Relaxed structures: HfN

Films of HfN with (11-20) faces were cut to different thicknesses. Each has the bulk's composition, and bare surfaces. The in-plane lattice was held at the bulk's, and all atoms relaxed.

The (11-20) surface of HfN (P63mc), 3.5 Å film, relaxed in PBEsol (VASP):
8
Lattice="5.5553 0 0 0 5.9864 0 0 0 14.7281" pbc="T T F"
Hf 5.205 1.497 6.864
Hf 2.428 4.489 6.864
N 1.039 0 7.361
N 3.817 0 7.361
N 1.039 2.993 7.367
N 3.817 2.993 7.367
Hf 2.428 1.496 7.864
Hf 5.205 4.49 7.864

The (11-20) surface of HfN (P63mc), 5.2 Å film, relaxed in PBEsol (VASP):
12
Lattice="5.5553 0 0 0 5.9864 0 0 0 16.4562" pbc="T T F"
N 3.449 0.94 6.459
N 0.672 5.046 6.459
Hf 5.46 0.907 6.753
Hf 2.682 5.079 6.753
Hf 2.863 1.871 8.228
N 0.828 2.16 8.228
N 3.606 3.826 8.228
Hf 0.085 4.115 8.228
Hf 5.46 0.907 9.703
Hf 2.682 5.079 9.703
N 3.449 0.94 9.997
N 0.672 5.046 9.997

The (11-20) surface of HfN (P63mc), 6.9 Å film, relaxed in PBEsol (VASP):
16
Lattice="5.5553 0 0 0 5.9864 0 0 0 18.1843" pbc="T T F"
N 3.44 0.987 6.526
N 0.662 5 6.526
Hf 5.456 0.868 6.705
Hf 2.679 5.118 6.705
N 0.773 2.146 8.051
N 3.55 3.841 8.051
Hf 2.82 1.914 8.305
Hf 0.042 4.072 8.305
Hf 0.042 1.079 9.879
Hf 2.82 4.907 9.879
N 3.55 0.848 10.133
N 0.773 5.139 10.133
Hf 2.679 2.125 11.48
Hf 5.456 3.861 11.48
N 0.662 2.006 11.658
N 3.44 3.98 11.658

The (11-20) surface of HfN (P63mc), 8.6 Å film, relaxed in PBEsol (VASP):
20
Lattice="5.5553 0 0 0 5.9864 0 0 0 19.9124" pbc="T T F"
N 3.498 1.003 6.43
N 0.72 4.983 6.43
Hf 5.504 0.846 6.733
Hf 2.726 5.14 6.733
Hf 2.77 1.884 8.173
N 0.674 2.113 8.228
N 3.452 3.874 8.228
Hf 5.547 4.102 8.173
Hf 0.064 0.886 9.956
N 3.489 1.144 9.956
N 0.711 4.842 9.956
Hf 2.842 5.101 9.956
Hf 2.77 1.884 11.739
N 0.674 2.113 11.684
N 3.452 3.874 11.684
Hf 5.547 4.102 11.739
Hf 5.504 0.846 13.179
Hf 2.726 5.14 13.179
N 3.498 1.003 13.483
N 0.72 4.983 13.483
